Relaxed structures: PbS

Films of PbS with (11-20) faces were cut to different thicknesses. Each has the bulk's composition, and bare surfaces. The in-plane lattice was held at the bulk's, and all atoms relaxed.

PbS (P63mc), relaxed in r2SCAN (VASP):
{"group": "P6_3mc", "cell": {"a": 4.113, "c": 7.582}, "sites": [["Pb", "2a", 0, 0, 0.4874], ["S", "2b", "1/3", "2/3", 0.6918]]}

PbS (P63mc), relaxed in PBEsol (VASP):
{"group": "P6_3mc", "cell": {"a": 4.068, "c": 7.313}, "sites": [["Pb", "2a", 0, 0, 0.4749], ["S", "2b", "1/3", "2/3", 0.7043]]}

PbS (P63mc), relaxed in revPBE (SIESTA):
{"group": "P6_3mc", "cell": {"a": 4.214, "c": 7.634}, "sites": [["Pb", "2a", 0, 0, 0.4844], ["S", "2b", "1/3", "2/3", 0.6948]]}

The (11-20) surface of PbS (P63mc), 4.1 Å film, relaxed in r2SCAN (VASP):
8
Lattice="7.591 0 0 0 7.1192 0 0 0 15.0534" pbc="T T F"
Pb 3.9 3.053 6.554
Pb 0.105 4.066 6.554
S 2.331 0.879 6.83
S 6.126 6.24 6.83
S 6.126 2.68 8.223
S 2.331 4.439 8.223
Pb 0.105 0.506 8.499
Pb 3.9 6.613 8.499

The (11-20) surface of PbS (P63mc), 4.1 Å film, relaxed in PBEsol (VASP):
8
Lattice="7.3279 0 0 0 7.0459 0 0 0 15.0534" pbc="T T F"
S 2.176 1.106 6.733
Pb 3.839 3.314 6.67
Pb 0.175 3.732 6.67
S 5.84 5.94 6.733
S 5.84 2.417 8.321
S 2.176 4.629 8.321
Pb 0.175 0.209 8.384
Pb 3.839 6.837 8.384

The (11-20) surface of PbS (P63mc), 4.1 Å film, relaxed in revPBE (SIESTA):
8
Lattice="7.6404 0 0 0 7.2986 0 0 0 15.0534" pbc="T T F"
Pb 3.93 3.078 6.555
Pb 0.11 4.221 6.555
S 2.341 0.827 6.751
S 6.161 6.471 6.751
S 6.161 2.822 8.303
S 2.341 4.477 8.303
Pb 0.11 0.571 8.498
Pb 3.93 6.727 8.498

The (11-20) surface of PbS (P63mc), 6.2 Å film, relaxed in r2SCAN (VASP):
12
Lattice="7.591 0 0 0 7.1192 0 0 0 17.1067" pbc="T T F"
Pb 3.537 3.003 6.613
Pb 7.333 4.116 6.613
S 2.754 0.628 6.678
S 6.549 6.491 6.678
Pb 0.539 0.808 8.553
S 5.571 2.885 8.553
S 1.775 4.234 8.553
Pb 4.335 6.311 8.553
S 2.754 0.628 10.428
S 6.549 6.491 10.428
Pb 3.537 3.003 10.494
Pb 7.333 4.116 10.494

The (11-20) surface of PbS (P63mc), 6.2 Å film, relaxed in PBEsol (VASP):
12
Lattice="7.3279 0 0 0 7.0459 0 0 0 17.1067" pbc="T T F"
Pb 3.413 2.997 6.616
Pb 7.077 4.049 6.616
S 2.649 0.617 6.677
S 6.313 6.429 6.677
Pb 0.528 0.833 8.553
S 5.392 2.825 8.553
S 1.728 4.221 8.553
Pb 4.192 6.213 8.553
S 2.649 0.617 10.43
S 6.313 6.429 10.43
Pb 3.413 2.997 10.491
Pb 7.077 4.049 10.491

The (11-20) surface of PbS (P63mc), 6.2 Å film, relaxed in revPBE (SIESTA):
12
Lattice="7.6404 0 0 0 7.2986 0 0 0 17.1067" pbc="T T F"
S 2.728 0.604 6.597
Pb 3.581 3.011 6.555
Pb 7.401 4.288 6.555
S 6.548 6.695 6.597
Pb 0.518 0.832 8.553
S 5.677 2.975 8.553
S 1.857 4.324 8.553
Pb 4.339 6.467 8.553
S 2.728 0.604 10.51
S 6.548 6.695 10.51
Pb 3.581 3.011 10.552
Pb 7.401 4.288 10.552

The (11-20) surface of PbS (P63mc), 8.2 Å film, relaxed in r2SCAN (VASP):
16
Lattice="7.591 0 0 0 7.1192 0 0 0 19.1601" pbc="T T F"
Pb 3.892 3.181 6.483
Pb 0.097 3.938 6.483
S 2.357 1.027 6.669
S 6.153 6.092 6.669
S 6.071 2.58 8.202
S 2.275 4.539 8.202
Pb 0.141 0.327 8.381
Pb 3.936 6.792 8.381
Pb 3.936 3.233 10.779
Pb 0.141 3.886 10.779
S 2.275 0.979 10.958
S 6.071 6.14 10.958
S 6.153 2.533 12.492
S 2.357 4.587 12.492
Pb 0.097 0.379 12.677
Pb 3.892 6.74 12.677

The (11-20) surface of PbS (P63mc), 8.2 Å film, relaxed in PBEsol (VASP):
16
Lattice="7.3279 0 0 0 7.0459 0 0 0 19.1601" pbc="T T F"
Pb 3.864 3.436 6.619
Pb 0.2 3.61 6.619
S 2.146 1.24 6.712
S 5.81 5.806 6.712
S 5.772 2.388 8.327
S 2.108 4.658 8.327
Pb 0.247 0.051 8.378
Pb 3.911 6.995 8.378
S 2.108 1.135 10.834
Pb 3.911 3.472 10.782
Pb 0.247 3.574 10.782
S 5.772 5.911 10.834
S 5.81 2.283 12.448
S 2.146 4.763 12.448
Pb 0.2 0.087 12.541
Pb 3.864 6.959 12.541

The (11-20) surface of PbS (P63mc), 8.2 Å film, relaxed in revPBE (SIESTA):
16
Lattice="7.6404 0 0 0 7.2986 0 0 0 19.1601" pbc="T T F"
S 2.358 1.056 6.504
Pb 3.908 3.287 6.472
Pb 0.087 4.011 6.472
S 6.178 6.242 6.504
Pb 0.19 0.303 8.292
S 6.087 2.62 8.252
S 2.267 4.679 8.252
Pb 4.011 6.995 8.292
S 2.267 1.029 10.908
Pb 4.011 3.346 10.868
Pb 0.19 3.953 10.868
S 6.087 6.269 10.908
Pb 0.087 0.362 12.688
S 6.178 2.593 12.657
S 2.358 4.705 12.657
Pb 3.908 6.937 12.688
